Relaxed structures: Hf2Ni4ZnAl

In Hf2Ni4ZnAl, every Hf atom was replaced by Ti or Zr. Each began in the structure of Hf2Ni4ZnAl, and the atoms and the lattice relaxed within its symmetry.

Hf2Ni4ZnAl (P-3m1), relaxed in optB88-vdW (VASP):
{"group": "P-3m1", "cell": {"a": 4.076, "c": 7.985}, "sites": [["Al", "1b", 0, 0, 0.5], ["Hf", "2d", "1/3", "2/3", 0.2486], ["Ni", "2d", "1/3", "2/3", 0.586], ["Ni", "2d", "1/3", "2/3", 0.9115], ["Zn", "1a", 0, 0, 0]]}

Hf2Ni4ZnAl (P-3m1), relaxed in r2SCAN-L (VASP):
{"group": "P-3m1", "cell": {"a": 4.06, "c": 7.974}, "sites": [["Al", "1b", 0, 0, 0.5], ["Hf", "2d", "1/3", "2/3", 0.2491], ["Ni", "2d", "1/3", "2/3", 0.5857], ["Ni", "2d", "1/3", "2/3", 0.9129], ["Zn", "1a", 0, 0, 0]]}

Hf2Ni4ZnAl (P-3m1), relaxed in HSE06 (our DFT code):
{"group": "P-3m1", "cell": {"a": 4.047, "c": 8.023}, "sites": [["Al", "1b", 0, 0, 0.5], ["Hf", "2d", "1/3", "2/3", 0.2486], ["Ni", "2d", "1/3", "2/3", 0.583], ["Ni", "2d", "1/3", "2/3", 0.9128], ["Zn", "1a", 0, 0, 0]]}

Hf2Ni4ZnAl (P-3m1), relaxed in M06-SX (VASP):
{"group": "P-3m1", "cell": {"a": 4.04, "c": 7.968}, "sites": [["Al", "1b", 0, 0, 0.5], ["Hf", "2d", "1/3", "2/3", 0.2497], ["Ni", "2d", "1/3", "2/3", 0.5832], ["Ni", "2d", "1/3", "2/3", 0.9127], ["Zn", "1a", 0, 0, 0]]}

Hf2Ni4ZnAl (P-3m1), relaxed in LDA (SIESTA):
{"group": "P-3m1", "cell": {"a": 3.998, "c": 7.77}, "sites": [["Al", "1b", 0, 0, 0.5], ["Hf", "2d", "1/3", "2/3", 0.2472], ["Ni", "2d", "1/3", "2/3", 0.5854], ["Ni", "2d", "1/3", "2/3", 0.9128], ["Zn", "1a", 0, 0, 0]]}

Ti2Ni4ZnAl (P-3m1), relaxed in PBEsol (our DFT code):
{"group": "P-3m1", "cell": {"a": 3.983, "c": 7.482}, "sites": [["Al", "1b", 0, 0, 0.5], ["Ni", "2d", "1/3", "2/3", 0.5864], ["Ni", "2d", "1/3", "2/3", 0.9118], ["Ti", "2d", "1/3", "2/3", 0.2478], ["Zn", "1a", 0, 0, 0]]}

Ti2Ni4ZnAl (P-3m1), relaxed in optB88-vdW (VASP):
{"group": "P-3m1", "cell": {"a": 4.021, "c": 7.585}, "sites": [["Al", "1b", 0, 0, 0.5], ["Ni", "2d", "1/3", "2/3", 0.5866], ["Ni", "2d", "1/3", "2/3", 0.9104], ["Ti", "2d", "1/3", "2/3", 0.2484], ["Zn", "1a", 0, 0, 0]]}

Ti2Ni4ZnAl (P-3m1), relaxed in r2SCAN-L (VASP):
{"group": "P-3m1", "cell": {"a": 4.006, "c": 7.574}, "sites": [["Al", "1b", 0, 0, 0.5], ["Ni", "2d", "1/3", "2/3", 0.5868], ["Ni", "2d", "1/3", "2/3", 0.9114], ["Ti", "2d", "1/3", "2/3", 0.2489], ["Zn", "1a", 0, 0, 0]]}

Ti2Ni4ZnAl (P-3m1), relaxed in HSE06 (our DFT code):
{"group": "P-3m1", "cell": {"a": 3.992, "c": 7.538}, "sites": [["Al", "1b", 0, 0, 0.5], ["Ni", "2d", "1/3", "2/3", 0.584], ["Ni", "2d", "1/3", "2/3", 0.9116], ["Ti", "2d", "1/3", "2/3", 0.2484], ["Zn", "1a", 0, 0, 0]]}

Ti2Ni4ZnAl (P-3m1), relaxed in LDA (SIESTA):
{"group": "P-3m1", "cell": {"a": 3.938, "c": 7.395}, "sites": [["Al", "1b", 0, 0, 0.5], ["Ni", "2d", "1/3", "2/3", 0.5863], ["Ni", "2d", "1/3", "2/3", 0.9114], ["Ti", "2d", "1/3", "2/3", 0.2468], ["Zn", "1a", 0, 0, 0]]}

Zr2Ni4ZnAl (P-3m1), relaxed in PBEsol (our DFT code):
{"group": "P-3m1", "cell": {"a": 4.058, "c": 7.935}, "sites": [["Al", "1b", 0, 0, 0.5], ["Ni", "2d", "1/3", "2/3", 0.5844], ["Ni", "2d", "1/3", "2/3", 0.9144], ["Zn", "1a", 0, 0, 0], ["Zr", "2d", "1/3", "2/3", 0.2482]]}

Zr2Ni4ZnAl (P-3m1), relaxed in optB88-vdW (VASP):
{"group": "P-3m1", "cell": {"a": 4.097, "c": 8.049}, "sites": [["Al", "1b", 0, 0, 0.5], ["Ni", "2d", "1/3", "2/3", 0.585], ["Ni", "2d", "1/3", "2/3", 0.9127], ["Zn", "1a", 0, 0, 0], ["Zr", "2d", "1/3", "2/3", 0.2488]]}

Zr2Ni4ZnAl (P-3m1), relaxed in r2SCAN-L (VASP):
{"group": "P-3m1", "cell": {"a": 4.082, "c": 8.048}, "sites": [["Al", "1b", 0, 0, 0.5], ["Ni", "2d", "1/3", "2/3", 0.5846], ["Ni", "2d", "1/3", "2/3", 0.9144], ["Zn", "1a", 0, 0, 0], ["Zr", "2d", "1/3", "2/3", 0.2493]]}

Zr2Ni4ZnAl (P-3m1), relaxed in HSE06 (our DFT code):
{"group": "P-3m1", "cell": {"a": 4.071, "c": 8.013}, "sites": [["Al", "1b", 0, 0, 0.5], ["Ni", "2d", "1/3", "2/3", 0.582], ["Ni", "2d", "1/3", "2/3", 0.9136], ["Zn", "1a", 0, 0, 0], ["Zr", "2d", "1/3", "2/3", 0.2479]]}

Zr2Ni4ZnAl (P-3m1), relaxed in M06-SX (VASP):
{"group": "P-3m1", "cell": {"a": 4.073, "c": 8.023}, "sites": [["Al", "1b", 0, 0, 0.5], ["Ni", "2d", "1/3", "2/3", 0.581], ["Ni", "2d", "1/3", "2/3", 0.9135], ["Zn", "1a", 0, 0, 0], ["Zr", "2d", "1/3", "2/3", 0.2483]]}

Zr2Ni4ZnAl (P-3m1), relaxed in LDA (SIESTA):
{"group": "P-3m1", "cell": {"a": 4.018, "c": 7.837}, "sites": [["Al", "1b", 0, 0, 0.5], ["Ni", "2d", "1/3", "2/3", 0.5843], ["Ni", "2d", "1/3", "2/3", 0.9142], ["Zn", "1a", 0, 0, 0], ["Zr", "2d", "1/3", "2/3", 0.2471]]}

Ti2Ni4ZnAl (P-3m1), held on the lattice of Hf2Ni4ZnAl, relaxed in r2SCAN (our DFT code):
{"group": "P-3m1", "cell": {"a": 4.047, "c": 7.96}, "sites": [["Al", "1b", 0, 0, 0.5], ["Ni", "2d", "1/3", "2/3", 0.5875], ["Ni", "2d", "1/3", "2/3", 0.9108], ["Ti", "2d", "1/3", "2/3", 0.2494], ["Zn", "1a", 0, 0, 0]]}

Ti2Ni4ZnAl (P-3m1), held on the lattice of Hf2Ni4ZnAl, relaxed in PBEsol (our DFT code):
{"group": "P-3m1", "cell": {"a": 4.04, "c": 7.893}, "sites": [["Al", "1b", 0, 0, 0.5], ["Ni", "2d", "1/3", "2/3", 0.5873], ["Ni", "2d", "1/3", "2/3", 0.9105], ["Ti", "2d", "1/3", "2/3", 0.2483], ["Zn", "1a", 0, 0, 0]]}

Ti2Ni4ZnAl (P-3m1), held on the lattice of Hf2Ni4ZnAl, relaxed in optB88-vdW (VASP):
{"group": "P-3m1", "cell": {"a": 4.076, "c": 7.985}, "sites": [["Al", "1b", 0, 0, 0.5], ["Ni", "2d", "1/3", "2/3", 0.5876], ["Ni", "2d", "1/3", "2/3", 0.9083], ["Ti", "2d", "1/3", "2/3", 0.2494], ["Zn", "1a", 0, 0, 0]]}

Ti2Ni4ZnAl (P-3m1), held on the lattice of Hf2Ni4ZnAl, relaxed in r2SCAN-L (VASP):
{"group": "P-3m1", "cell": {"a": 4.06, "c": 7.974}, "sites": [["Al", "1b", 0, 0, 0.5], ["Ni", "2d", "1/3", "2/3", 0.5876], ["Ni", "2d", "1/3", "2/3", 0.9098], ["Ti", "2d", "1/3", "2/3", 0.2502], ["Zn", "1a", 0, 0, 0]]}

Ti2Ni4ZnAl (P-3m1), held on the lattice of Hf2Ni4ZnAl, relaxed in HSE06 (our DFT code):
{"group": "P-3m1", "cell": {"a": 4.047, "c": 8.022}, "sites": [["Al", "1b", 0, 0, 0.5], ["Ni", "2d", "1/3", "2/3", 0.5844], ["Ni", "2d", "1/3", "2/3", 0.9087], ["Ti", "2d", "1/3", "2/3", 0.2508], ["Zn", "1a", 0, 0, 0]]}

Ti2Ni4ZnAl (P-3m1), held on the lattice of Hf2Ni4ZnAl, relaxed in LDA (SIESTA):
{"group": "P-3m1", "cell": {"a": 3.998, "c": 7.769}, "sites": [["Al", "1b", 0, 0, 0.5], ["Ni", "2d", "1/3", "2/3", 0.5872], ["Ni", "2d", "1/3", "2/3", 0.9108], ["Ti", "2d", "1/3", "2/3", 0.2466], ["Zn", "1a", 0, 0, 0]]}
